Relaxed structures: BeZnS2

In BeZnS2, a fraction x of the S atoms was replaced by Te. Every composition used one cell of 8 atoms with 4 of these sites, and the atoms and the lattice relaxed.

Be2Zn2TeS3 (Cm), relaxed in r2SCAN:
{"group": "Cm", "cell": {"a": 12.319, "b": 3.773, "c": 6.562, "beta": 99.25}, "sites": [["Be", "2a", 0.2586, 0.5, 0.2784], ["Be", "2a", 0.4962, 0, 0.4869], ["S", "2a", 0.173, 0.5, 0.5302], ["S", "2a", 0.433, 0.5, 0.3292], ["S", "2a", 0.4361, 0, 0.7754], ["Te", "2a", 0.1941, 0, 0.0725], ["Zn", "2a", 0.2452, 0, 0.7092], ["Zn", "2a", 0.4817, 0.5, 0.9896]]}

Be2Zn2TeS3 (Cm), relaxed in PBEsol:
{"group": "Cm", "cell": {"a": 12.238, "b": 3.745, "c": 6.512, "beta": 99.28}, "sites": [["Be", "2a", 0.2588, 0.5, 0.2789], ["Be", "2a", 0.496, 0, 0.4859], ["S", "2a", 0.1725, 0.5, 0.5298], ["S", "2a", 0.4332, 0.5, 0.3298], ["S", "2a", 0.4363, 0, 0.7754], ["Te", "2a", 0.1943, 0, 0.073], ["Zn", "2a", 0.2453, 0, 0.7086], ["Zn", "2a", 0.4814, 0.5, 0.99]]}

Be2Zn2Te3S (Cm), relaxed in r2SCAN:
{"group": "Cm", "cell": {"a": 13.254, "b": 4.025, "c": 7.05, "beta": 100.23}, "sites": [["Be", "2a", 0.267, 0.5, 0.2516], ["Be", "2a", 0.4836, 0, 0.4594], ["S", "2a", 0.4292, 0.5, 0.3179], ["Te", "2a", 0.171, 0.5, 0.5208], ["Te", "2a", 0.197, 0, 0.0785], ["Te", "2a", 0.4374, 0, 0.7873], ["Zn", "2a", 0.2382, 0, 0.735], ["Zn", "2a", 0.4945, 0.5, 0.0208]]}

Be2Zn2Te3S (Cm), relaxed in PBEsol:
{"group": "Cm", "cell": {"a": 13.143, "b": 3.988, "c": 6.99, "beta": 100.21}, "sites": [["Be", "2a", 0.267, 0.5, 0.252], ["Be", "2a", 0.483, 0, 0.4578], ["S", "2a", 0.4295, 0.5, 0.3191], ["Te", "2a", 0.1706, 0.5, 0.5195], ["Te", "2a", 0.1972, 0, 0.0794], ["Te", "2a", 0.4379, 0, 0.7867], ["Zn", "2a", 0.2382, 0, 0.735], ["Zn", "2a", 0.4944, 0.5, 0.0219]]}
